Relaxed structures: CaPb4S5

One point defect at a time was put into CaPb4S5: S vacancy (next to 2 Ca and 4 Pb); Ca-on-Pb antisite; H interstitial. The perfect cell has 40 atoms. Its lattice was held, and the atoms relaxed.

A neutral S vacancy (next to 2 Ca and 4 Pb) in CaPb4S5 (I4/m), 40-atom cell, relaxed in r2SCAN (our DFT code):
{"group": "I4/m", "cell": {"a": 13.261, "c": 11.849}, "sites": [["Ca", "4c", 0, 0.5, 0], ["Ca", "4e", 0, 0, 0.2658], ["Pb", "8h", 0.0929, 0.8104, 0], ["Pb", "8h", 0.0984, 0.7952, 0.5], ["Pb", "16i", 0.0989, 0.2995, 0.252], ["S", "2b", 0, 0, 0.5], ["S", "4d", 0, 0.5, 0.25], ["S", "8h", 0.0937, 0.3036, 0], ["S", "8h", 0.0955, 0.3071, 0.5], ["S", "16i", 0.0927, 0.8073, 0.2499]]}

A neutral S vacancy (next to 2 Ca and 4 Pb) in CaPb4S5 (I4/m), 40-atom cell, relaxed in PBEsol (our DFT code):
{"group": "I4/m", "cell": {"a": 13.106, "c": 11.713}, "sites": [["Ca", "4c", 0, 0.5, 0], ["Ca", "4e", 0, 0, 0.2651], ["Pb", "8h", 0.0945, 0.8099, 0], ["Pb", "8h", 0.099, 0.7958, 0.5], ["Pb", "16i", 0.1001, 0.3, 0.2516], ["S", "2b", 0, 0, 0.5], ["S", "4d", 0, 0.5, 0.25], ["S", "8h", 0.0945, 0.3036, 0], ["S", "8h", 0.0986, 0.3072, 0.5], ["S", "16i", 0.0937, 0.807, 0.2499]]}

A neutral S vacancy (next to 2 Ca and 4 Pb) in CaPb4S5 (I4/m), 40-atom cell, relaxed in LDA (CP2K):
{"group": "I4/m", "cell": {"a": 12.922, "c": 11.54}, "sites": [["Ca", "4c", 0, 0.5, 0], ["Ca", "4e", 0, 0, 0.2626], ["Pb", "8h", 0.095, 0.8097, 0], ["Pb", "8h", 0.099, 0.7961, 0.5], ["Pb", "16i", 0.1003, 0.3, 0.2515], ["S", "2b", 0, 0, 0.5], ["S", "4d", 0, 0.5, 0.25], ["S", "8h", 0.0954, 0.3029, 0], ["S", "8h", 0.0998, 0.3064, 0.5], ["S", "16i", 0.0946, 0.806, 0.2499]]}

A neutral Ca-on-Pb antisite in CaPb4S5 (I4/m), 40-atom cell, relaxed in r2SCAN (our DFT code):
40
Lattice="9.3766 0 5.9246 9.3766 0 -5.9246 0 9.3766 -5.9246" pbc="T T T"
Pb 8.416 6.58 -8.883
Pb 12.179 8.426 -8.891
S 9.372 9.375 -8.88
S 10.381 2.7 -5.925
Pb 7.5 3.728 -5.925
Pb 11.268 5.634 -5.925
S 8.447 6.683 -5.925
Pb 5.63 7.482 -5.925
Pb 15.025 7.486 -5.925
S 2.752 8.536 -5.925
S 12.066 8.461 -5.925
Pb 6.567 0.965 -2.968
S 13.134 1.966 -3.038
Pb 10.351 2.806 -2.985
S 7.39 3.748 -2.966
S 16.767 3.748 -2.959
Ca 4.687 4.674 -2.955
Ca 14.063 4.674 -2.969
S 1.986 5.612 -2.967
S 11.363 5.612 -2.958
Pb 8.416 6.58 -2.967
S 5.617 7.377 -2.958
S 14.994 7.377 -2.966
Pb 12.179 8.426 -2.959
S 9.372 9.375 -2.97
S 3.758 1.966 -2.887
Ca 0.017 0.013 0
Ca 9.348 0.02 0
S 16.059 0.922 0
S 6.565 0.968 0
Ca 3.766 1.874 0
Pb 13.088 1.876 0
S 10.32 2.724 0
Pb 7.466 3.739 0
S 4.674 4.619 0
S 14.071 4.676 0
Pb 11.264 5.65 0
S 8.453 6.686 0
Pb 6.567 0.965 2.968
Pb 10.351 2.806 2.985

A neutral Ca-on-Pb antisite in CaPb4S5 (I4/m), 40-atom cell, relaxed in PBEsol (our DFT code):
40
Lattice="9.267 0 5.8565 9.267 0 -5.8565 0 9.267 -5.8565" pbc="T T T"
Pb 8.331 6.494 -8.781
Pb 12.041 8.339 -8.788
S 10.256 2.672 -5.856
Pb 7.423 3.695 -5.856
Pb 11.132 5.557 -5.856
S 8.353 6.592 -5.856
Pb 5.557 7.404 -5.856
Pb 14.83 7.399 -5.856
S 2.725 8.439 -5.856
S 11.934 8.361 -5.856
S 12.987 1.938 -3
S 9.262 -0.001 -2.922
Pb 6.486 0.938 -2.931
S 3.72 1.938 -2.856
Pb 10.215 2.776 -2.945
S 7.318 3.712 -2.931
S 16.585 3.712 -2.925
Ca 4.633 4.621 -2.923
Ca 13.9 4.621 -2.934
S 1.951 5.545 -2.932
S 11.218 5.545 -2.924
Pb 8.331 6.494 -2.931
S 5.545 7.305 -2.925
S 14.812 7.305 -2.931
Pb 12.041 8.339 -2.924
Ca 0.013 0.01 0
Ca 9.237 0.019 0
S 6.486 0.946 0
S 15.857 0.904 0
Ca 3.726 1.852 0
Pb 12.955 1.854 0
S 10.187 2.704 0
Pb 7.391 3.705 0
S 4.614 4.566 0
S 13.91 4.621 0
Pb 11.131 5.579 0
S 8.358 6.594 0
S 9.262 -0.001 2.922
Pb 6.486 0.938 2.931
Pb 10.215 2.776 2.945

A neutral Ca-on-Pb antisite in CaPb4S5 (I4/m), 40-atom cell, relaxed in LDA (CP2K):
40
Lattice="9.1372 0 5.7702 9.1372 0 -5.7702 0 9.1372 -5.7702" pbc="T T T"
Pb 8.217 6.401 -8.653
Pb 11.875 8.223 -8.657
S 10.105 2.648 -5.77
Pb 7.324 3.645 -5.77
Pb 10.971 5.48 -5.77
S 8.235 6.481 -5.77
Pb 5.48 7.303 -5.77
Pb 14.617 7.299 -5.77
S 11.779 8.238 -5.77
S 2.696 8.307 -5.77
S 9.133 -0.001 -2.88
Pb 6.395 0.923 -2.889
S 12.804 1.902 -2.948
Pb 10.066 2.742 -2.898
S 7.232 3.66 -2.888
S 16.369 3.66 -2.883
Ca 4.569 4.561 -2.883
Ca 13.706 4.561 -2.887
S 1.908 5.471 -2.888
S 11.045 5.471 -2.882
Pb 8.217 6.401 -2.888
S 5.469 7.22 -2.883
S 14.606 7.22 -2.888
Pb 11.875 8.223 -2.883
S 3.667 1.902 -2.823
Ca 0.01 0.005 0
Ca 9.107 0.017 0
S 6.395 0.928 0
S 15.621 0.892 0
Ca 3.678 1.821 0
Pb 12.779 1.826 0
S 10.043 2.678 0
Pb 7.294 3.655 0
S 4.551 4.508 0
S 13.714 4.557 0
Pb 10.969 5.496 0
S 8.237 6.483 0
S 9.133 -0.001 2.88
Pb 6.395 0.923 2.889
Pb 10.066 2.742 2.898

A neutral H interstitial in CaPb4S5 (I4/m), 40-atom cell, relaxed in r2SCAN (our DFT code):
41
Lattice="9.3766 0 5.9246 9.3766 0 -5.9246 0 9.3766 -5.9246" pbc="T T T"
Pb 12.233 8.48 -9.063
Pb 8.399 6.61 -8.842
H 10.937 7.851 -6.733
S 2.641 8.488 -5.981
S 11.905 8.474 -6.007
Ca 9.311 0.035 -5.9
S 10.259 2.717 -5.874
Pb 7.464 3.764 -5.896
S 14.022 4.727 -5.894
S 8.423 6.753 -5.897
Pb 5.689 7.538 -5.934
Pb 15.067 7.503 -5.919
Pb 11.227 5.391 -5.826
Pb 6.529 1.005 -2.963
S 1.957 5.692 -2.958
S 11.331 5.655 -2.955
Pb 8.388 6.604 -2.963
S 9.345 0.042 -2.93
S 3.717 2.044 -2.92
S 13.097 2.039 -2.92
Pb 10.281 2.789 -2.896
S 7.35 3.797 -2.935
S 16.729 3.802 -2.935
Ca 4.648 4.737 -2.93
Ca 14.039 4.736 -2.942
S 5.592 7.433 -2.94
S 14.963 7.428 -2.931
Pb 12.124 8.411 -2.878
S 6.585 0.981 0.027
S 16.013 0.997 0.025
Pb 3.738 1.912 -0.015
Pb 13.11 2.047 -0.008
S 10.263 2.767 0.049
Pb 7.456 3.781 0.027
S 13.998 4.705 0.026
S 8.366 6.727 0.029
Ca 9.225 0.128 0.075
Pb 11.213 5.652 0.053
S 9.336 0.05 2.994
Pb 6.536 1.026 3.008
Pb 10.313 2.84 2.979

A neutral H interstitial in CaPb4S5 (I4/m), 40-atom cell, relaxed in PBEsol (our DFT code):
41
Lattice="9.267 0 5.8565 9.267 0 -5.8565 0 9.267 -5.8565" pbc="T T T"
Pb 12.081 8.395 -8.935
Pb 8.31 6.528 -8.745
H 10.75 7.751 -6.625
Pb 5.606 7.448 -5.863
Pb 14.882 7.418 -5.855
S 2.637 8.394 -5.906
S 11.781 8.373 -5.935
Ca 9.206 0.028 -5.83
S 10.13 2.684 -5.814
Pb 7.378 3.733 -5.828
S 4.576 4.658 -5.831
S 13.87 4.675 -5.829
Pb 11.093 5.338 -5.771
S 8.358 6.661 -5.84
S 9.242 0.035 -2.889
Pb 6.451 0.98 -2.924
S 3.68 2.002 -2.905
S 12.948 2.003 -2.903
Pb 10.152 2.774 -2.868
S 7.277 3.757 -2.901
S 16.548 3.761 -2.9
Ca 4.595 4.68 -2.899
Ca 13.876 4.68 -2.909
S 1.92 5.617 -2.898
S 11.187 5.583 -2.903
Pb 8.305 6.523 -2.929
S 5.525 7.357 -2.918
S 14.782 7.355 -2.912
Pb 11.99 8.334 -2.864
S 6.494 0.966 0.03
S 15.815 0.976 0.028
Pb 3.689 1.89 -0.007
Pb 12.958 2.006 -0.002
S 10.146 2.746 0.042
Pb 7.372 3.743 0.027
Pb 11.081 5.589 0.046
S 8.285 6.633 0.021
Ca 9.113 0.136 0.076
Pb 10.177 2.817 2.949
S 9.228 0.047 2.96
Pb 6.454 0.998 2.973
